Relaxed structures: SbNb2AsO10

Biaxial strain was applied to SbNb2AsO10 in the (001) plane. Positive strain is tensile. Indices refer to the conventional cell of the ordered crystal (Pm). The atoms and the rest of the lattice relaxed, so that the only stress is the imposed one.

SbNb2AsO10 (Pm), +1.2% biaxial strain in the (001) plane, relaxed in r2SCAN (VASP):
{"group": "Pm", "cell": {"a": 3.899, "b": 3.773, "c": 12.571, "beta": 91.48}, "sites": [["As", "1a", 0.7442, 0, 0.1027], ["Nb", "1a", 0.2277, 0, 0.6065], ["Nb", "1a", 0.7545, 0, 0.3914], ["O", "1a", 0.2115, 0, 0.7551], ["O", "1a", 0.2279, 0, 0.4299], ["O", "1a", 0.2743, 0, 0.0713], ["O", "1a", 0.7506, 0, 0.5636], ["O", "1a", 0.7598, 0, 0.9497], ["O", "1a", 0.7702, 0, 0.239], ["O", "1b", 0.2723, 0.5, 0.8979], ["O", "1b", 0.2887, 0.5, 0.5979], ["O", "1b", 0.6888, 0.5, 0.3929], ["O", "1b", 0.7776, 0.5, 0.0935], ["Sb", "1a", 0.2519, 0, 0.9087]]}

SbNb2AsO10 (Pm), +1.2% biaxial strain in the (001) plane, relaxed in PBE (VASP):
{"group": "Pm", "cell": {"a": 3.952, "b": 3.829, "c": 12.725, "beta": 91.18}, "sites": [["As", "1a", 0.7461, 0, 0.1059], ["Nb", "1a", 0.2251, 0, 0.6068], ["Nb", "1a", 0.7535, 0, 0.3952], ["O", "1a", 0.2201, 0, 0.7532], ["O", "1a", 0.2258, 0, 0.4302], ["O", "1a", 0.2758, 0, 0.072], ["O", "1a", 0.7455, 0, 0.5654], ["O", "1a", 0.7564, 0, 0.2434], ["O", "1a", 0.7634, 0, 0.949], ["O", "1b", 0.2699, 0.5, 0.5966], ["O", "1b", 0.2782, 0.5, 0.891], ["O", "1b", 0.6995, 0.5, 0.3963], ["O", "1b", 0.7844, 0.5, 0.0869], ["Sb", "1a", 0.2562, 0, 0.9082]]}

SbNb2AsO10 (Pm), +2.4% biaxial strain in the (001) plane, relaxed in r2SCAN (VASP):
{"group": "Pm", "cell": {"a": 3.946, "b": 3.818, "c": 12.5, "beta": 91.17}, "sites": [["As", "1a", 0.731, 0, 0.1028], ["Nb", "1a", 0.2344, 0, 0.6054], ["Nb", "1a", 0.7598, 0, 0.3933], ["O", "1a", 0.2288, 0, 0.7547], ["O", "1a", 0.2338, 0, 0.4288], ["O", "1a", 0.2738, 0, 0.0719], ["O", "1a", 0.754, 0, 0.5651], ["O", "1a", 0.759, 0, 0.9496], ["O", "1a", 0.7607, 0, 0.2398], ["O", "1b", 0.2621, 0.5, 0.8978], ["O", "1b", 0.2784, 0.5, 0.5962], ["O", "1b", 0.7085, 0.5, 0.3957], ["O", "1b", 0.7637, 0.5, 0.0898], ["Sb", "1a", 0.2519, 0, 0.9093]]}

SbNb2AsO10 (Pm), +2.4% biaxial strain in the (001) plane, relaxed in PBE (VASP):
{"group": "Pm", "cell": {"a": 3.999, "b": 3.875, "c": 12.655, "beta": 91.2}, "sites": [["As", "1a", 0.7347, 0, 0.1056], ["Nb", "1a", 0.2325, 0, 0.6055], ["Nb", "1a", 0.758, 0, 0.3966], ["O", "1a", 0.23, 0, 0.4296], ["O", "1a", 0.2327, 0, 0.7527], ["O", "1a", 0.2762, 0, 0.0723], ["O", "1a", 0.7491, 0, 0.2439], ["O", "1a", 0.75, 0, 0.5661], ["O", "1a", 0.7614, 0, 0.9486], ["O", "1b", 0.2659, 0.5, 0.8913], ["O", "1b", 0.2661, 0.5, 0.5964], ["O", "1b", 0.7141, 0.5, 0.3978], ["O", "1b", 0.775, 0.5, 0.085], ["Sb", "1a", 0.2544, 0, 0.9085]]}

SbNb2AsO10 (Pm), +3.6% biaxial strain in the (001) plane, relaxed in r2SCAN (VASP):
{"group": "Pm", "cell": {"a": 3.992, "b": 3.863, "c": 12.435, "beta": 90.91}, "sites": [["As", "1a", 0.7235, 0, 0.1027], ["Nb", "1a", 0.2367, 0, 0.6044], ["Nb", "1a", 0.7619, 0, 0.3949], ["O", "1a", 0.235, 0, 0.4284], ["O", "1a", 0.2366, 0, 0.7544], ["O", "1a", 0.2768, 0, 0.0725], ["O", "1a", 0.753, 0, 0.5661], ["O", "1a", 0.7551, 0, 0.2405], ["O", "1a", 0.7613, 0, 0.9494], ["O", "1b", 0.2614, 0.5, 0.8973], ["O", "1b", 0.2675, 0.5, 0.5959], ["O", "1b", 0.7198, 0.5, 0.3971], ["O", "1b", 0.7577, 0.5, 0.0868], ["Sb", "1a", 0.2537, 0, 0.9097]]}

SbNb2AsO10 (Pm), +3.6% biaxial strain in the (001) plane, relaxed in PBE (VASP):
{"group": "Pm", "cell": {"a": 4.046, "b": 3.92, "c": 12.593, "beta": 91.12}, "sites": [["As", "1a", 0.7286, 0, 0.1052], ["Nb", "1a", 0.2335, 0, 0.6044], ["Nb", "1a", 0.76, 0, 0.3978], ["O", "1a", 0.2291, 0, 0.4294], ["O", "1a", 0.2378, 0, 0.7524], ["O", "1a", 0.2802, 0, 0.0725], ["O", "1a", 0.7445, 0, 0.2444], ["O", "1a", 0.7492, 0, 0.5667], ["O", "1a", 0.7639, 0, 0.9483], ["O", "1b", 0.2587, 0.5, 0.5964], ["O", "1b", 0.2658, 0.5, 0.8914], ["O", "1b", 0.7212, 0.5, 0.3987], ["O", "1b", 0.7714, 0.5, 0.0836], ["Sb", "1a", 0.256, 0, 0.9088]]}

SbNb2AsO10 (Pm), +3.6% biaxial strain in the (001) plane, other dimensions held, relaxed in r2SCAN (VASP):
{"group": "Pm", "cell": {"a": 3.992, "b": 3.863, "c": 12.635, "beta": 92.13}, "sites": [["As", "1a", 0.726, 0, 0.1037], ["Nb", "1a", 0.238, 0, 0.6061], ["Nb", "1a", 0.7625, 0, 0.3943], ["O", "1a", 0.2317, 0, 0.43], ["O", "1a", 0.2361, 0, 0.7545], ["O", "1a", 0.2801, 0, 0.0708], ["O", "1a", 0.7551, 0, 0.2406], ["O", "1a", 0.7571, 0, 0.9501], ["O", "1a", 0.76, 0, 0.5647], ["O", "1b", 0.2495, 0.5, 0.8967], ["O", "1b", 0.2799, 0.5, 0.5978], ["O", "1b", 0.7132, 0.5, 0.3957], ["O", "1b", 0.7633, 0.5, 0.0857], ["Sb", "1a", 0.2476, 0, 0.9093]]}

SbNb2AsO10 (Pm), +3.6% biaxial strain in the (001) plane, other dimensions held, relaxed in PBE (VASP):
{"group": "Pm", "cell": {"a": 4.046, "b": 3.92, "c": 12.796, "beta": 91.19}, "sites": [["As", "1a", 0.7301, 0, 0.1064], ["Nb", "1a", 0.2258, 0, 0.6057], ["Nb", "1a", 0.7608, 0, 0.3969], ["O", "1a", 0.2253, 0, 0.4302], ["O", "1a", 0.2329, 0, 0.7519], ["O", "1a", 0.2843, 0, 0.0708], ["O", "1a", 0.7422, 0, 0.2447], ["O", "1a", 0.7477, 0, 0.5654], ["O", "1a", 0.7676, 0, 0.9487], ["O", "1b", 0.2572, 0.5, 0.5971], ["O", "1b", 0.2718, 0.5, 0.8906], ["O", "1b", 0.7182, 0.5, 0.3981], ["O", "1b", 0.7772, 0.5, 0.0854], ["Sb", "1a", 0.259, 0, 0.908]]}
